Relaxed structures: Zn3P2

In Zn3P2, every P atom was replaced by As or Sb. Each began in the structure of Zn3P2, and the atoms and the lattice relaxed within its symmetry.

Zn3As2 (Pn-3m), held on the lattice of Zn3P2, relaxed in PBEsol (VASP):
{"group": "Pn-3m", "origin": 2, "cell": {"a": 5.62}, "sites": [["As", "4b", 0, 0, 0], ["Zn", "6d", 0.25, 0.25, 0.75]]}
